Relaxed structures: H2P2ZrO6

In H2P2ZrO6, a fraction x of the P atoms was replaced by As. Every composition used one cell of 11 atoms with 2 of these sites, and the atoms and the lattice relaxed.

H2P2ZrO6 (P-3), relaxed in rVV10 (VASP):
{"group": "P-3", "cell": {"a": 5.443, "c": 5.395}, "sites": [["H", "2d", "1/3", "2/3", 0.435], ["O", "6g", 0.1289, 0.3597, 0.7782], ["P", "2d", "1/3", "2/3", 0.6943], ["Zr", "1a", 0, 0, 0]]}

H2P2ZrO6 (P-3), relaxed in LDA (our DFT code):
{"group": "P-3", "cell": {"a": 5.39, "c": 5.251}, "sites": [["H", "2d", "1/3", "2/3", 0.4222], ["O", "6g", 0.1402, 0.3584, 0.777], ["P", "2d", "1/3", "2/3", 0.6904], ["Zr", "1a", 0, 0, 0]]}

H2P2ZrO6 (P-3), relaxed in optPBE-vdW (VASP):
{"group": "P-3", "cell": {"a": 5.44, "c": 5.571}, "sites": [["H", "2d", "1/3", "2/3", 0.4536], ["O", "6g", 0.1307, 0.3596, 0.7852], ["P", "2d", "1/3", "2/3", 0.7047], ["Zr", "1a", 0, 0, 0]]}

H2AsPZrO6 (P3), relaxed in rVV10 (VASP):
{"group": "P3", "cell": {"a": 5.424, "c": 5.566}, "sites": [["As", "1b", "1/3", "2/3", 0.6878], ["H", "1b", "1/3", "2/3", 0.4158], ["H", "1c", "2/3", "1/3", 0.5532], ["O", "3d", 0.071, 0.3407, 0.7887], ["O", "3d", 0.3627, 0.2567, 0.223], ["P", "1c", "2/3", "1/3", 0.3019], ["Zr", "1a", 0, 0, 0.0063]]}

H2AsPZrO6 (P3), relaxed in LDA (our DFT code):
{"group": "P3", "cell": {"a": 5.342, "c": 5.416}, "sites": [["As", "1b", "1/3", "2/3", 0.6838], ["H", "1b", "1/3", "2/3", 0.4058], ["H", "1c", "2/3", "1/3", 0.5652], ["O", "3d", 0.0787, 0.3427, 0.7882], ["O", "3d", 0.3617, 0.2544, 0.2235], ["P", "1c", "2/3", "1/3", 0.3052], ["Zr", "1a", 0, 0, 0.0051]]}

H2AsPZrO6 (P3), relaxed in optPBE-vdW (VASP):
{"group": "P3", "cell": {"a": 5.433, "c": 5.735}, "sites": [["As", "1b", "1/3", "2/3", 0.6988], ["H", "1b", "1/3", "2/3", 0.435], ["H", "1c", "2/3", "1/3", 0.536], ["O", "3d", 0.075, 0.3404, 0.7945], ["O", "3d", 0.3626, 0.2521, 0.2162], ["P", "1c", "2/3", "1/3", 0.2919], ["Zr", "1a", 0, 0, 0.0063]]}

H2AsPZrO6 (P3), relaxed in HSE06+D3 (VASP):
{"group": "P3", "cell": {"a": 5.421, "c": 5.702}, "sites": [["As", "1b", "1/3", "2/3", 0.701], ["H", "1b", "1/3", "2/3", 0.4397], ["H", "1c", "2/3", "1/3", 0.5332], ["O", "3d", 0.0922, 0.3417, 0.7961], ["O", "3d", 0.3629, 0.2384, 0.2141], ["P", "1c", "2/3", "1/3", 0.2892], ["Zr", "1a", 0, 0, 0.0063]]}

H2As2ZrO6 (P-3), relaxed in rVV10 (VASP):
{"group": "P-3", "cell": {"a": 5.472, "c": 5.575}, "sites": [["As", "2d", "1/3", "2/3", 0.6871], ["H", "2d", "1/3", "2/3", 0.4153], ["O", "6g", 0.0651, 0.3426, 0.7829], ["Zr", "1a", 0, 0, 0]]}

H2As2ZrO6 (P-3), relaxed in LDA (our DFT code):
{"group": "P-3", "cell": {"a": 5.35, "c": 5.429}, "sites": [["As", "2d", "1/3", "2/3", 0.6824], ["H", "2d", "1/3", "2/3", 0.4046], ["O", "6g", 0.0669, 0.3446, 0.7824], ["Zr", "1a", 0, 0, 0]]}

H2As2ZrO6 (P-3), relaxed in HSE06+D3 (VASP):
{"group": "P-3", "cell": {"a": 5.467, "c": 5.706}, "sites": [["As", "2d", "1/3", "2/3", 0.7005], ["H", "2d", "1/3", "2/3", 0.4389], ["O", "6g", 0.0849, 0.3441, 0.7906], ["Zr", "1a", 0, 0, 0]]}
